Relaxed structures: YTaN2

In YTaN2, every Ta atom was replaced by V or Nb. Each began in the structure of YTaN2, and the atoms and the lattice relaxed within its symmetry.

YTaN2 (R-3m), relaxed in SG4 (VASP):
{"group": "R-3m", "cell": {"a": 3.208, "c": 16.008}, "sites": [["N", "6c", 0, 0, 0.2405], ["Ta", "3b", 0, 0, 0.5], ["Y", "3a", 0, 0, 0]]}

YTaN2 (R-3m), relaxed in BLYP (VASP):
{"group": "R-3m", "cell": {"a": 3.289, "c": 16.322}, "sites": [["N", "6c", 0, 0, 0.2407], ["Ta", "3b", 0, 0, 0.5], ["Y", "3a", 0, 0, 0]]}

YTaN2 (R-3m), relaxed in r2SCAN+SOC (our DFT code):
{"group": "R-3m", "cell": {"a": 3.234, "c": 16.1}, "sites": [["N", "6c", 0, 0, 0.2401], ["Ta", "3b", 0, 0, 0.5], ["Y", "3a", 0, 0, 0]]}

YTaN2 (R-3m), relaxed in HSE12s+SOC (our DFT code):
{"group": "R-3m", "cell": {"a": 3.214, "c": 16.022}, "sites": [["N", "6c", 0, 0, 0.2403], ["Ta", "3b", 0, 0, 0.5], ["Y", "3a", 0, 0, 0]]}

YTaN2 (R-3m), relaxed in optB88-vdW (CP2K):
{"group": "R-3m", "cell": {"a": 3.242, "c": 16.158}, "sites": [["N", "6c", 0, 0, 0.2394], ["Ta", "3b", 0, 0, 0.5], ["Y", "3a", 0, 0, 0]]}

YVN2 (R-3m), unstable to distortion according to a learned potential, relaxed in PBEsol (our DFT code):
{"group": "R-3m", "cell": {"a": 3.122, "c": 15.459}, "sites": [["N", "6c", 0, 0, 0.2372], ["V", "3b", 0, 0, 0.5], ["Y", "3a", 0, 0, 0]]}

YVN2 (R-3m), unstable to distortion according to a learned potential, relaxed in SG4 (VASP):
{"group": "R-3m", "cell": {"a": 3.121, "c": 15.441}, "sites": [["N", "6c", 0, 0, 0.2373], ["V", "3b", 0, 0, 0.5], ["Y", "3a", 0, 0, 0]]}

YVN2 (R-3m), unstable to distortion according to a learned potential, relaxed in BLYP (VASP):
{"group": "R-3m", "cell": {"a": 3.208, "c": 15.754}, "sites": [["N", "6c", 0, 0, 0.2385], ["V", "3b", 0, 0, 0.5], ["Y", "3a", 0, 0, 0]]}

YVN2 (R-3m), unstable to distortion according to a learned potential, relaxed in r2SCAN+SOC (our DFT code):
{"group": "R-3m", "cell": {"a": 3.15, "c": 15.56}, "sites": [["N", "6c", 0, 0, 0.2378], ["V", "3b", 0, 0, 0.5], ["Y", "3a", 0, 0, 0]]}

YVN2 (R-3m), unstable to distortion according to a learned potential, relaxed in HSE06 (our DFT code):
{"group": "R-3m", "cell": {"a": 3.136, "c": 15.46}, "sites": [["N", "6c", 0, 0, 0.2371], ["V", "3b", 0, 0, 0.5], ["Y", "3a", 0, 0, 0]]}

YVN2 (R-3m), unstable to distortion according to a learned potential, relaxed in optB88-vdW (CP2K):
{"group": "R-3m", "cell": {"a": 3.17, "c": 15.599}, "sites": [["N", "6c", 0, 0, 0.2379], ["V", "3b", 0, 0, 0.5], ["Y", "3a", 0, 0, 0]]}

YNbN2 (R-3m), relaxed in PBEsol (our DFT code):
{"group": "R-3m", "cell": {"a": 3.219, "c": 16.02}, "sites": [["N", "6c", 0, 0, 0.2418], ["Nb", "3b", 0, 0, 0.5], ["Y", "3a", 0, 0, 0]]}

YNbN2 (R-3m), relaxed in SG4 (VASP):
{"group": "R-3m", "cell": {"a": 3.213, "c": 15.998}, "sites": [["N", "6c", 0, 0, 0.2418], ["Nb", "3b", 0, 0, 0.5], ["Y", "3a", 0, 0, 0]]}

YNbN2 (R-3m), relaxed in BLYP (VASP):
{"group": "R-3m", "cell": {"a": 3.295, "c": 16.335}, "sites": [["N", "6c", 0, 0, 0.2424], ["Nb", "3b", 0, 0, 0.5], ["Y", "3a", 0, 0, 0]]}

YNbN2 (R-3m), relaxed in r2SCAN+SOC (our DFT code):
{"group": "R-3m", "cell": {"a": 3.247, "c": 16.114}, "sites": [["N", "6c", 0, 0, 0.2421], ["Nb", "3b", 0, 0, 0.5], ["Y", "3a", 0, 0, 0]]}

YNbN2 (R-3m), relaxed in HSE12s+SOC (our DFT code):
{"group": "R-3m", "cell": {"a": 3.22, "c": 16.009}, "sites": [["N", "6c", 0, 0, 0.2417], ["Nb", "3b", 0, 0, 0.5], ["Y", "3a", 0, 0, 0]]}

YNbN2 (R-3m), relaxed in HSE06 (our DFT code):
{"group": "R-3m", "cell": {"a": 3.228, "c": 16.029}, "sites": [["N", "6c", 0, 0, 0.2419], ["Nb", "3b", 0, 0, 0.5], ["Y", "3a", 0, 0, 0]]}

YNbN2 (R-3m), relaxed in optB88-vdW (CP2K):
{"group": "R-3m", "cell": {"a": 3.266, "c": 16.191}, "sites": [["N", "6c", 0, 0, 0.2425], ["Nb", "3b", 0, 0, 0.5], ["Y", "3a", 0, 0, 0]]}

YVN2 (R-3m), held on the lattice of YTaN2, relaxed in r2SCAN (our DFT code):
{"group": "R-3m", "cell": {"a": 3.234, "c": 16.1}, "sites": [["N", "6c", 0, 0, 0.2385], ["V", "3b", 0, 0, 0.5], ["Y", "3a", 0, 0, 0]]}

YVN2 (R-3m), held on the lattice of YTaN2, relaxed in PBEsol (our DFT code):
{"group": "R-3m", "cell": {"a": 3.21, "c": 16.023}, "sites": [["N", "6c", 0, 0, 0.2378], ["V", "3b", 0, 0, 0.5], ["Y", "3a", 0, 0, 0]]}

YVN2 (R-3m), held on the lattice of YTaN2, relaxed in SG4 (VASP):
{"group": "R-3m", "cell": {"a": 3.208, "c": 16.007}, "sites": [["N", "6c", 0, 0, 0.2379], ["V", "3b", 0, 0, 0.5], ["Y", "3a", 0, 0, 0]]}

YVN2 (R-3m), held on the lattice of YTaN2, relaxed in BLYP (VASP):
{"group": "R-3m", "cell": {"a": 3.289, "c": 16.322}, "sites": [["N", "6c", 0, 0, 0.2393], ["V", "3b", 0, 0, 0.5], ["Y", "3a", 0, 0, 0]]}

YVN2 (R-3m), held on the lattice of YTaN2, relaxed in r2SCAN+SOC (our DFT code):
{"group": "R-3m", "cell": {"a": 3.234, "c": 16.099}, "sites": [["N", "6c", 0, 0, 0.2385], ["V", "3b", 0, 0, 0.5], ["Y", "3a", 0, 0, 0]]}

YVN2 (R-3m), held on the lattice of YTaN2, relaxed in optB88-vdW (CP2K):
{"group": "R-3m", "cell": {"a": 3.242, "c": 16.159}, "sites": [["N", "6c", 0, 0, 0.2385], ["V", "3b", 0, 0, 0.5], ["Y", "3a", 0, 0, 0]]}
